Relaxed structures: Cd8SSe3Te4

In Cd8SSe3Te4, one Se atom in 9 (site 2 of 3) was replaced by P, Cl or As. All runs used one cell of 48 atoms, in which the atoms and the lattice relaxed.

Cd8SSe3Te4 (P3m1), relaxed in r2SCAN:
{"group": "P3m1", "cell": {"a": 4.464, "c": 29.224}, "sites": [["Cd", "1a", 0, 0, 0.1309], ["Cd", "1a", 0, 0, 0.3832], ["Cd", "1a", 0, 0, 0.6264], ["Cd", "1a", 0, 0, 0.8786], ["Cd", "1c", "2/3", "1/3", 0.249], ["Cd", "1c", "2/3", "1/3", 0.4923], ["Cd", "1c", "2/3", "1/3", 0.7445], ["Cd", "1c", "2/3", "1/3", 0.9968], ["S", "1a", 0, 0, 0.4703], ["Se", "1a", 0, 0, 0.2217], ["Se", "1a", 0, 0, 0.7173], ["Se", "1a", 0, 0, 0.9695], ["Te", "1c", "2/3", "1/3", 0.094], ["Te", "1c", "2/3", "1/3", 0.3462], ["Te", "1c", "2/3", "1/3", 0.5896], ["Te", "1c", "2/3", "1/3", 0.8418]]}

Cd8SSe3Te4 (P3m1), relaxed in PBEsol:
{"group": "P3m1", "cell": {"a": 4.42, "c": 28.955}, "sites": [["Cd", "1a", 0, 0, 0.1309], ["Cd", "1a", 0, 0, 0.3833], ["Cd", "1a", 0, 0, 0.6263], ["Cd", "1a", 0, 0, 0.8786], ["Cd", "1c", "2/3", "1/3", 0.2491], ["Cd", "1c", "2/3", "1/3", 0.4922], ["Cd", "1c", "2/3", "1/3", 0.7445], ["Cd", "1c", "2/3", "1/3", 0.9968], ["S", "1a", 0, 0, 0.4704], ["Se", "1a", 0, 0, 0.2218], ["Se", "1a", 0, 0, 0.7172], ["Se", "1a", 0, 0, 0.9695], ["Te", "1c", "2/3", "1/3", 0.0939], ["Te", "1c", "2/3", "1/3", 0.3462], ["Te", "1c", "2/3", "1/3", 0.5895], ["Te", "1c", "2/3", "1/3", 0.8417]]}

P substituting for Se (site 2 of 3) in Cd8SSe3Te4 (P3m1), 1 in 9, relaxed in r2SCAN:
{"group": "P31m", "cell": {"a": 7.686, "c": 29.368}, "sites": [["Cd", "1a", 0, 0, 0.1221], ["Cd", "1a", 0, 0, 0.3668], ["Cd", "1a", 0, 0, 0.6162], ["Cd", "1a", 0, 0, 0.8688], ["Cd", "2b", "1/3", "2/3", 0.121], ["Cd", "2b", "1/3", "2/3", 0.3714], ["Cd", "2b", "1/3", "2/3", 0.6163], ["Cd", "2b", "1/3", "2/3", 0.8689], ["Cd", "3c", 0, 0.3152, 0.2588], ["Cd", "3c", 0, 0.3326, 0.0033], ["Cd", "3c", 0, 0.3334, 0.7507], ["Cd", "3c", 0, 0.3337, 0.507], ["P", "1a", 0, 0, 0.2825], ["S", "1a", 0, 0, 0.5299], ["S", "2b", "1/3", "2/3", 0.53], ["Se", "1a", 0, 0, 0.0313], ["Se", "1a", 0, 0, 0.7785], ["Se", "2b", "1/3", "2/3", 0.0306], ["Se", "2b", "1/3", "2/3", 0.2818], ["Se", "2b", "1/3", "2/3", 0.7786], ["Te", "3c", 0, 0.3303, 0.4104], ["Te", "3c", 0, 0.3331, 0.9064], ["Te", "3c", 0, 0.3332, 0.6541], ["Te", "3c", 0, 0.3348, 0.1594]]}

P substituting for Se (site 2 of 3) in Cd8SSe3Te4 (P3m1), 1 in 9, relaxed in PBEsol:
{"group": "P31m", "cell": {"a": 7.608, "c": 29.099}, "sites": [["Cd", "1a", 0, 0, 0.1224], ["Cd", "1a", 0, 0, 0.3669], ["Cd", "1a", 0, 0, 0.6159], ["Cd", "1a", 0, 0, 0.8687], ["Cd", "2b", "1/3", "2/3", 0.1212], ["Cd", "2b", "1/3", "2/3", 0.3714], ["Cd", "2b", "1/3", "2/3", 0.6161], ["Cd", "2b", "1/3", "2/3", 0.8689], ["Cd", "3c", 0, 0.3157, 0.2588], ["Cd", "3c", 0, 0.3325, 0.0034], ["Cd", "3c", 0, 0.3334, 0.7506], ["Cd", "3c", 0, 0.3337, 0.5068], ["P", "1a", 0, 0, 0.2824], ["S", "1a", 0, 0, 0.5296], ["S", "2b", "1/3", "2/3", 0.5297], ["Se", "1a", 0, 0, 0.0316], ["Se", "1a", 0, 0, 0.7785], ["Se", "2b", "1/3", "2/3", 0.0307], ["Se", "2b", "1/3", "2/3", 0.2817], ["Se", "2b", "1/3", "2/3", 0.7786], ["Te", "3c", 0, 0.33, 0.4103], ["Te", "3c", 0, 0.3331, 0.9066], ["Te", "3c", 0, 0.3332, 0.6541], ["Te", "3c", 0, 0.335, 0.1598]]}

Cl substituting for Se (site 2 of 3) in Cd8SSe3Te4 (P3m1), 1 in 9, relaxed in r2SCAN:
{"group": "P31m", "cell": {"a": 7.767, "c": 29.204}, "sites": [["Cd", "1a", 0, 0, 0.119], ["Cd", "1a", 0, 0, 0.3789], ["Cd", "1a", 0, 0, 0.6172], ["Cd", "1a", 0, 0, 0.8687], ["Cd", "2b", "1/3", "2/3", 0.1208], ["Cd", "2b", "1/3", "2/3", 0.375], ["Cd", "2b", "1/3", "2/3", 0.617], ["Cd", "2b", "1/3", "2/3", 0.8685], ["Cd", "3c", 0, 0.3331, 0.5102], ["Cd", "3c", 0, 0.3332, 0.7511], ["Cd", "3c", 0, 0.3346, 0.0024], ["Cd", "3c", 0, 0.3499, 0.2541], ["Cl", "1a", 0, 0, 0.2841], ["S", "1a", 0, 0, 0.5297], ["S", "2b", "1/3", "2/3", 0.5296], ["Se", "1a", 0, 0, 0.029], ["Se", "1a", 0, 0, 0.7778], ["Se", "2b", "1/3", "2/3", 0.0302], ["Se", "2b", "1/3", "2/3", 0.2838], ["Se", "2b", "1/3", "2/3", 0.7776], ["Te", "3c", 0, 0.3307, 0.1576], ["Te", "3c", 0, 0.3334, 0.6534], ["Te", "3c", 0, 0.3336, 0.9052], ["Te", "3c", 0, 0.3352, 0.4108]]}

Cl substituting for Se (site 2 of 3) in Cd8SSe3Te4 (P3m1), 1 in 9, relaxed in PBEsol:
{"group": "P31m", "cell": {"a": 7.69, "c": 28.922}, "sites": [["Cd", "1a", 0, 0, 0.1189], ["Cd", "1a", 0, 0, 0.3784], ["Cd", "1a", 0, 0, 0.6172], ["Cd", "1a", 0, 0, 0.8687], ["Cd", "2b", "1/3", "2/3", 0.121], ["Cd", "2b", "1/3", "2/3", 0.3753], ["Cd", "2b", "1/3", "2/3", 0.6168], ["Cd", "2b", "1/3", "2/3", 0.8685], ["Cd", "3c", 0, 0.3328, 0.5102], ["Cd", "3c", 0, 0.3332, 0.751], ["Cd", "3c", 0, 0.3348, 0.0024], ["Cd", "3c", 0, 0.3495, 0.2541], ["Cl", "1a", 0, 0, 0.2839], ["S", "1a", 0, 0, 0.5297], ["S", "2b", "1/3", "2/3", 0.5294], ["Se", "1a", 0, 0, 0.0288], ["Se", "1a", 0, 0, 0.7777], ["Se", "2b", "1/3", "2/3", 0.0303], ["Se", "2b", "1/3", "2/3", 0.284], ["Se", "2b", "1/3", "2/3", 0.7775], ["Te", "3c", 0, 0.3306, 0.1577], ["Te", "3c", 0, 0.3336, 0.6534], ["Te", "3c", 0, 0.3336, 0.9052], ["Te", "3c", 0, 0.335, 0.411]]}

As substituting for Se (site 2 of 3) in Cd8SSe3Te4 (P3m1), 1 in 9, relaxed in r2SCAN:
{"group": "P31m", "cell": {"a": 7.702, "c": 29.385}, "sites": [["As", "1a", 0, 0, 0.2824], ["Cd", "1a", 0, 0, 0.1221], ["Cd", "1a", 0, 0, 0.3694], ["Cd", "1a", 0, 0, 0.6165], ["Cd", "1a", 0, 0, 0.8686], ["Cd", "2b", "1/3", "2/3", 0.1201], ["Cd", "2b", "1/3", "2/3", 0.3722], ["Cd", "2b", "1/3", "2/3", 0.6169], ["Cd", "2b", "1/3", "2/3", 0.8689], ["Cd", "3c", 0, 0.324, 0.2572], ["Cd", "3c", 0, 0.332, 0.0029], ["Cd", "3c", 0, 0.3335, 0.7509], ["Cd", "3c", 0, 0.334, 0.5077], ["S", "1a", 0, 0, 0.5302], ["S", "2b", "1/3", "2/3", 0.5305], ["Se", "1a", 0, 0, 0.0312], ["Se", "1a", 0, 0, 0.7784], ["Se", "2b", "1/3", "2/3", 0.0298], ["Se", "2b", "1/3", "2/3", 0.2824], ["Se", "2b", "1/3", "2/3", 0.7786], ["Te", "3c", 0, 0.332, 0.4111], ["Te", "3c", 0, 0.333, 0.9061], ["Te", "3c", 0, 0.3331, 0.6543], ["Te", "3c", 0, 0.336, 0.1585]]}

As substituting for Se (site 2 of 3) in Cd8SSe3Te4 (P3m1), 1 in 9, relaxed in PBEsol:
{"group": "P31m", "cell": {"a": 7.624, "c": 29.115}, "sites": [["As", "1a", 0, 0, 0.2822], ["Cd", "1a", 0, 0, 0.1225], ["Cd", "1a", 0, 0, 0.3695], ["Cd", "1a", 0, 0, 0.6163], ["Cd", "1a", 0, 0, 0.8685], ["Cd", "2b", "1/3", "2/3", 0.12], ["Cd", "2b", "1/3", "2/3", 0.3723], ["Cd", "2b", "1/3", "2/3", 0.6167], ["Cd", "2b", "1/3", "2/3", 0.8689], ["Cd", "3c", 0, 0.3249, 0.2572], ["Cd", "3c", 0, 0.3317, 0.003], ["Cd", "3c", 0, 0.3335, 0.7508], ["Cd", "3c", 0, 0.3341, 0.5076], ["S", "1a", 0, 0, 0.53], ["S", "2b", "1/3", "2/3", 0.5304], ["Se", "1a", 0, 0, 0.0315], ["Se", "1a", 0, 0, 0.7784], ["Se", "2b", "1/3", "2/3", 0.0297], ["Se", "2b", "1/3", "2/3", 0.2825], ["Se", "2b", "1/3", "2/3", 0.7786], ["Te", "3c", 0, 0.3316, 0.4111], ["Te", "3c", 0, 0.3329, 0.9062], ["Te", "3c", 0, 0.333, 0.6543], ["Te", "3c", 0, 0.3364, 0.1587]]}
